Relaxed structures: CdZnS2

Biaxial strain was applied to CdZnS2 in the (0001) plane. Positive strain is tensile. Indices refer to the conventional cell of the ordered crystal (P3m1). The atoms and the rest of the lattice relaxed, so that the only stress is the imposed one.

CdZnS2 (P3m1), -1% biaxial strain in the (0001) plane, relaxed in PBEsol (VASP):
{"group": "P3m1", "cell": {"a": 3.898, "c": 6.58}, "sites": [["Cd", "1c", "2/3", "1/3", 0.509], ["S", "1b", "1/3", "2/3", 0.351], ["S", "1c", "2/3", "1/3", 0.8901], ["Zn", "1b", "1/3", "2/3", 0.9999]]}

CdZnS2 (P3m1), -1% biaxial strain in the (0001) plane, relaxed in WC (GPAW):
{"group": "P3m1", "cell": {"a": 3.892, "c": 6.57}, "sites": [["Cd", "1c", "2/3", "1/3", 0.509], ["S", "1b", "1/3", "2/3", 0.3514], ["S", "1c", "2/3", "1/3", 0.8897], ["Zn", "1b", "1/3", "2/3", 0.9999]]}

CdZnS2 (P3m1), +1% biaxial strain in the (0001) plane, relaxed in PBEsol (VASP):
{"group": "P3m1", "cell": {"a": 3.977, "c": 6.483}, "sites": [["Cd", "1c", "2/3", "1/3", 0.5044], ["S", "1b", "1/3", "2/3", 0.3552], ["S", "1c", "2/3", "1/3", 0.8929], ["Zn", "1b", "1/3", "2/3", 0.9975]]}

CdZnS2 (P3m1), +1% biaxial strain in the (0001) plane, relaxed in WC (GPAW):
{"group": "P3m1", "cell": {"a": 3.971, "c": 6.473}, "sites": [["Cd", "1c", "2/3", "1/3", 0.5043], ["S", "1b", "1/3", "2/3", 0.3556], ["S", "1c", "2/3", "1/3", 0.8926], ["Zn", "1b", "1/3", "2/3", 0.9976]]}

CdZnS2 (P3m1), +2% biaxial strain in the (0001) plane, relaxed in PBEsol (VASP):
{"group": "P3m1", "cell": {"a": 4.016, "c": 6.435}, "sites": [["Cd", "1c", "2/3", "1/3", 0.5021], ["S", "1b", "1/3", "2/3", 0.3572], ["S", "1c", "2/3", "1/3", 0.8942], ["Zn", "1b", "1/3", "2/3", 0.9965]]}

CdZnS2 (P3m1), +2% biaxial strain in the (0001) plane, relaxed in WC (GPAW):
{"group": "P3m1", "cell": {"a": 4.01, "c": 6.425}, "sites": [["Cd", "1c", "2/3", "1/3", 0.5019], ["S", "1b", "1/3", "2/3", 0.3577], ["S", "1c", "2/3", "1/3", 0.8939], ["Zn", "1b", "1/3", "2/3", 0.9965]]}

CdZnS2 (P3m1), +2% biaxial strain in the (0001) plane, other dimensions held, relaxed in PBEsol (VASP):
{"group": "P3m1", "cell": {"a": 4.016, "c": 6.532}, "sites": [["Cd", "1c", "2/3", "1/3", 0.5033], ["S", "1b", "1/3", "2/3", 0.3559], ["S", "1c", "2/3", "1/3", 0.8925], ["Zn", "1b", "1/3", "2/3", 0.9983]]}

CdZnS2 (P3m1), +2% biaxial strain in the (0001) plane, other dimensions held, relaxed in WC (GPAW):
{"group": "P3m1", "cell": {"a": 4.01, "c": 6.521}, "sites": [["Cd", "1c", "2/3", "1/3", 0.5032], ["S", "1b", "1/3", "2/3", 0.3563], ["S", "1c", "2/3", "1/3", 0.8922], ["Zn", "1b", "1/3", "2/3", 0.9983]]}
